Relaxed structures: ScNb2Si2

One point defect at a time was put into ScNb2Si2: Si vacancy; Nb-on-Sc antisite; Nb vacancy. The perfect cell has 30 atoms. Its lattice was held, and the atoms relaxed.

ScNb2Si2 (P4/mbm), relaxed in r2SCAN+D3(BJ)+SOC:
{"group": "P4/mbm", "cell": {"a": 6.861, "c": 3.434}, "sites": [["Nb", "4h", 0.1694, 0.6694, 0.5], ["Sc", "2a", 0, 0, 0], ["Si", "4g", 0.1245, 0.3755, 0]]}

A neutral Si vacancy in ScNb2Si2 (P4/mbm), 30-atom cell, relaxed in r2SCAN:
{"group": "Amm2", "cell": {"a": 10.364, "b": 9.755, "c": 9.755}, "sites": [["Nb", "2b", 0.5, 0, 0.3303], ["Nb", "2b", 0.5, 0, 0.6712], ["Nb", "4c", 0.1659, 0, 0.3304], ["Nb", "4c", 0.1696, 0, 0.6626], ["Nb", "4e", 0.5, 0.1677, 0.9999], ["Nb", "8f", 0.1664, 0.1721, 0.0044], ["Sc", "4d", 0, 0.2429, 0.7531], ["Sc", "8f", 0.3324, 0.2493, 0.7497], ["Si", "2a", 0, 0, 0.1175], ["Si", "4c", 0.3261, 0, 0.8754], ["Si", "4c", 0.3331, 0, 0.1244], ["Si", "4d", 0, 0.1244, 0.4996], ["Si", "8f", 0.3337, 0.1248, 0.4997]]}

A neutral Si vacancy in ScNb2Si2 (P4/mbm), 30-atom cell, relaxed in PBEsol:
{"group": "Amm2", "cell": {"a": 10.283, "b": 9.698, "c": 9.698}, "sites": [["Nb", "2b", 0.5, 0, 0.33], ["Nb", "2b", 0.5, 0, 0.6715], ["Nb", "4c", 0.1657, 0, 0.3299], ["Nb", "4c", 0.1692, 0, 0.6638], ["Nb", "4e", 0.5, 0.1682, 0.9998], ["Nb", "8f", 0.1669, 0.1719, 0.004], ["Sc", "4d", 0, 0.2422, 0.7533], ["Sc", "8f", 0.3322, 0.2493, 0.7496], ["Si", "2a", 0, 0, 0.1171], ["Si", "4c", 0.3268, 0, 0.875], ["Si", "4c", 0.3331, 0, 0.125], ["Si", "4d", 0, 0.125, 0.4996], ["Si", "8f", 0.3335, 0.1252, 0.4997]]}

A neutral Si vacancy in ScNb2Si2 (P4/mbm), 30-atom cell, relaxed in r2SCAN+D3(BJ)+SOC:
{"group": "Amm2", "cell": {"a": 10.301, "b": 9.702, "c": 9.702}, "sites": [["Nb", "2b", 0.5, 0, 0.33], ["Nb", "2b", 0.5, 0, 0.6718], ["Nb", "4c", 0.1661, 0, 0.3298], ["Nb", "4c", 0.1693, 0, 0.6636], ["Nb", "4e", 0.5, 0.1682, 0.9999], ["Nb", "8f", 0.1663, 0.1722, 0.0041], ["Sc", "4d", 0, 0.2426, 0.7531], ["Sc", "8f", 0.3323, 0.2493, 0.7498], ["Si", "2a", 0, 0, 0.1173], ["Si", "4c", 0.3264, 0, 0.8755], ["Si", "4c", 0.333, 0, 0.1243], ["Si", "4d", 0, 0.1243, 0.4995], ["Si", "8f", 0.3337, 0.1246, 0.4998]]}

A neutral Nb-on-Sc antisite in ScNb2Si2 (P4/mbm), 30-atom cell, relaxed in r2SCAN:
{"group": "P4/m", "cell": {"a": 6.898, "c": 10.364}, "sites": [["Nb", "1a", 0, 0, 0], ["Nb", "4k", 0.1688, 0.6692, 0.5], ["Nb", "8l", 0.1662, 0.6732, 0.1655], ["Sc", "1c", 0.5, 0.5, 0], ["Sc", "2g", 0, 0, 0.3333], ["Sc", "2h", 0.5, 0.5, 0.3338], ["Si", "4j", 0.126, 0.3758, 0], ["Si", "8l", 0.1249, 0.3759, 0.3341]]}

A neutral Nb-on-Sc antisite in ScNb2Si2 (P4/mbm), 30-atom cell, relaxed in PBEsol:
{"group": "P4/m", "cell": {"a": 6.858, "c": 10.283}, "sites": [["Nb", "1a", 0, 0, 0], ["Nb", "4k", 0.1688, 0.6694, 0.5], ["Nb", "8l", 0.1663, 0.6733, 0.1657], ["Sc", "1c", 0.5, 0.5, 0], ["Sc", "2g", 0, 0, 0.3332], ["Sc", "2h", 0.5, 0.5, 0.3337], ["Si", "4j", 0.1267, 0.3751, 0], ["Si", "8l", 0.1257, 0.3753, 0.3341]]}

A neutral Nb-on-Sc antisite in ScNb2Si2 (P4/mbm), 30-atom cell, relaxed in r2SCAN+D3(BJ)+SOC:
{"group": "P4/m", "cell": {"a": 6.861, "c": 10.301}, "sites": [["Nb", "1a", 0, 0, 0], ["Nb", "4k", 0.1692, 0.6694, 0.5], ["Nb", "8l", 0.1667, 0.6733, 0.1656], ["Sc", "1c", 0.5, 0.5, 0], ["Sc", "2g", 0, 0, 0.3334], ["Sc", "2h", 0.5, 0.5, 0.3338], ["Si", "4j", 0.1261, 0.376, 0], ["Si", "8l", 0.1249, 0.3759, 0.3341]]}

A neutral Nb vacancy in ScNb2Si2 (P4/mbm), 30-atom cell, relaxed in r2SCAN:
{"group": "Amm2", "cell": {"a": 10.364, "b": 9.755, "c": 9.755}, "sites": [["Nb", "2a", 0, 0, 0.3269], ["Nb", "4c", 0.3313, 0, 0.6699], ["Nb", "4c", 0.3338, 0, 0.3314], ["Nb", "4d", 0, 0.1687, 0.0024], ["Nb", "8f", 0.3327, 0.1699, 0.9995], ["Sc", "4e", 0.5, 0.2499, 0.2507], ["Sc", "8f", 0.1651, 0.2488, 0.7497], ["Si", "2b", 0.5, 0, 0.1245], ["Si", "2b", 0.5, 0, 0.8764], ["Si", "4c", 0.1628, 0, 0.8728], ["Si", "4c", 0.1691, 0, 0.1233], ["Si", "4e", 0.5, 0.1249, 0.5013], ["Si", "8f", 0.1653, 0.1232, 0.5006]]}

A neutral Nb vacancy in ScNb2Si2 (P4/mbm), 30-atom cell, relaxed in PBEsol:
{"group": "Amm2", "cell": {"a": 10.283, "b": 9.698, "c": 9.698}, "sites": [["Nb", "2a", 0, 0, 0.3255], ["Nb", "4c", 0.331, 0, 0.6703], ["Nb", "4c", 0.3336, 0, 0.3316], ["Nb", "4d", 0, 0.1691, 0.0028], ["Nb", "8f", 0.3324, 0.1703, 0.9991], ["Sc", "4e", 0.5, 0.2497, 0.2507], ["Sc", "8f", 0.1646, 0.2493, 0.7499], ["Si", "2b", 0.5, 0, 0.125], ["Si", "2b", 0.5, 0, 0.8758], ["Si", "4c", 0.1604, 0, 0.8708], ["Si", "4c", 0.1693, 0, 0.1233], ["Si", "4e", 0.5, 0.1254, 0.5015], ["Si", "8f", 0.1637, 0.1234, 0.5016]]}

A neutral Nb vacancy in ScNb2Si2 (P4/mbm), 30-atom cell, relaxed in r2SCAN+D3(BJ)+SOC:
{"group": "Amm2", "cell": {"a": 10.301, "b": 9.702, "c": 9.702}, "sites": [["Nb", "2a", 0, 0, 0.3265], ["Nb", "4c", 0.331, 0, 0.6704], ["Nb", "4c", 0.3336, 0, 0.3312], ["Nb", "4d", 0, 0.1692, 0.0025], ["Nb", "8f", 0.3324, 0.1702, 0.9993], ["Sc", "4e", 0.5, 0.2498, 0.2507], ["Sc", "8f", 0.1648, 0.2489, 0.7497], ["Si", "2b", 0.5, 0, 0.1244], ["Si", "2b", 0.5, 0, 0.8763], ["Si", "4c", 0.1616, 0, 0.8721], ["Si", "4c", 0.1692, 0, 0.123], ["Si", "4e", 0.5, 0.1249, 0.5015], ["Si", "8f", 0.1648, 0.123, 0.5011]]}
